Monoclinic Ir5Ge from first principles

Ir5Ge was modelled from Pt5Ge (C2/m) by replacing Pt by Ir.

Structure relaxed by PBEsol in the program VASP. Relaxed separately: the machine-learned potential PET-MAD-S 1.6.

Computing times, on virtual CPUs of a shared Intel Xeon server
Method | k-points | One run
PBEsol (VASP) | 9×9×9 | 3.8 min on 1 CPU
r2SCAN (VASP) | 9×9×9 | 5.8 min on 2 CPUs
RPA@r2SCAN (VASP) | n/a | 1.9 h on 16 CPUs
PET-MAD-S 1.6 | n/a | under 1 s on 1 CPU
One run is the wall time to compute the 6-atom cell from scratch, at fixed geometry with those k-points, plus any analysis of its bands, orbitals and charges, which differs between methods. The RPA's time for a cell covers about twenty starts of its program, on the primitive cell and several k-meshes, which count as one run.

The cell's proportions changed by 29% as it relaxed. A machine-learned potential finds that this structure, once disturbed, distorts and gains at least 6 meV per atom. The density of states is a broadened average over interpolated bands, and can be 20% or more from the value at the Fermi level itself.

Property | Method and value
Formation energy (eV/atom) | PBEsol gives 0.061, PET-MAD-S 1.6 gives 0.071
Volume per atom (Å³) | PBEsol gives 14.14, PET-MAD-S 1.6 gives 14.26
Bulk modulus (GPa) | PET-MAD-S 1.6 gives 264
Density of states at E_F (states/eV per atom) | PBEsol gives 0.85

It has no band gap in PBEsol, and the states at the Fermi level are mainly Ir d.

At 0 K, PET-MAD-S 1.6 finds it unstable, with imaginary vibration in a supercell of 48 atoms (down to 30i cm⁻¹). In PBEsol it is unstable against its elements. The RPA's numerical error is about 5 meV per atom in a crystal with a clear gap and 15 in one without, or at times three times that, so it doesn't resolve smaller differences. In RPA@r2SCAN (VASP), at the PBEsol geometry and so with some strain energy, this crystal's formation energy from the elements is 0.049 eV/atom.

The crystal is monoclinic (C2/m). Its primitive cell in JSON:
{"lattice_angstrom": [[2.3529, -4.0867, -0.1346], [2.3529, 4.0867, -0.1346], [-1.3262, 0.0, 4.4862]], "species": ["Ge", "Ir", "Ir", "Ir", "Ir", "Ir"], "fractional": [[0.5, 0.5, 0.5], [0.0, 0.0, 0.0], [0.6664, 0.3336, 0.0], [0.3336, 0.6664, 0.0], [0.8324, 0.1676, 0.5], [0.1676, 0.8324, 0.5]]}